Relaxed structures: Li6TeO6

Films of Li6TeO6 with (10-11) faces were cut to different thicknesses. Each has the bulk's composition, and bare surfaces. The in-plane lattice was held at the bulk's, and all atoms relaxed.

Li6TeO6 (R-3), relaxed in PBE (Quantum ESPRESSO):
{"group": "R-3", "cell": {"a": 8.143, "c": 7.226}, "sites": [["Li", "18f", 0.0018, 0.2948, 0.6679], ["O", "18f", 0.098, 0.2338, 0.1497], ["Te", "3a", 0, 0, 0]]}

The (10-11) surface of Li6TeO6 (R-3), 5.0 Å film, relaxed in PBE (Quantum ESPRESSO):
13
Lattice="5.2831 0.0002 0 -0.9942 5.1887 0 0 0 16.8265" pbc="T T F"
Li 4.029 0.892 6.708
Li 0.224 4.084 6.764
O 2.268 0.439 7.104
O 0.013 2.253 7.053
O 4.082 4.882 7.909
Te 0.994 1.203 8.413
Li 4.027 3 8.359
Li 2.251 4.596 8.468
O 2.196 2.713 8.917
O -0.279 1.968 9.723
O 1.975 0.154 9.773
Li 3.243 1.514 10.118
Li 0.771 3.511 10.063

The (10-11) surface of Li6TeO6 (R-3), 10.0 Å film, relaxed in PBE (Quantum ESPRESSO):
26
Lattice="5.2831 0.0002 0 -0.9942 5.1887 0 0 0 21.8427" pbc="T T F"
Li 4.125 0.717 6.633
O 0.017 2.146 6.962
Li 0.473 3.969 6.968
O 2.383 0.449 7.204
O 4.197 4.8 7.931
Li 3.919 2.881 8.184
Te 1.001 1.207 8.379
Li 2.394 4.783 8.684
O 2.075 2.826 8.801
O 4.909 1.918 9.635
O 1.942 0.291 9.87
Li 0.713 3.543 10.057
Li 3.039 1.907 10.308
Li -0.056 1.702 11.535
Li 2.27 0.066 11.786
O 1.041 3.318 11.973
O 3.358 1.692 12.207
O 0.908 0.784 13.041
Li -0.405 4.015 13.159
Te 1.983 2.402 13.464
Li 4.348 0.729 13.659
O 3.075 3.998 13.912
O 0.601 3.16 14.639
O 2.966 1.463 14.881
Li 1.516 4.83 14.875
Li 4.142 2.893 15.21

The (10-11) surface of Li6TeO6 (R-3), 15.0 Å film, relaxed in PBE (Quantum ESPRESSO):
39
Lattice="5.2831 0.0002 0 -0.9942 5.1887 0 0 0 26.8588" pbc="T T F"
Li 4.108 0.752 6.62
Li 0.416 3.995 6.88
O 0.019 2.166 6.955
O 2.362 0.438 7.154
O 4.178 4.817 7.893
Li 3.952 2.904 8.198
Te 1.006 1.204 8.355
Li 2.368 4.74 8.615
O 2.109 2.796 8.793
O -0.345 1.923 9.629
O 1.955 0.26 9.824
Li 0.757 3.524 10.057
Li 3.071 1.85 10.26
Li -0.087 1.748 11.542
Li 2.229 0.076 11.76
O 1.014 3.348 11.989
O 3.332 1.671 12.176
O 0.879 0.825 13.007
Li -0.348 4.073 13.235
Te 1.989 2.406 13.429
Li 4.325 0.74 13.624
O 3.099 3.988 13.852
O 0.646 3.141 14.682
O 2.963 1.464 14.869
Li 1.749 4.737 15.098
Li 4.065 3.065 15.317
Li 0.906 2.962 16.599
Li 3.22 1.288 16.801
O 2.023 4.553 17.035
O 4.323 2.89 17.23
O 1.869 2.017 18.065
Li 1.61 0.073 18.244
Te 2.972 3.609 18.503
Li 0.026 1.909 18.66
O 4.089 5.185 18.966
O 1.616 4.374 19.705
O 3.959 2.646 19.904
Li 3.562 0.818 19.979
Li -0.13 4.061 20.239
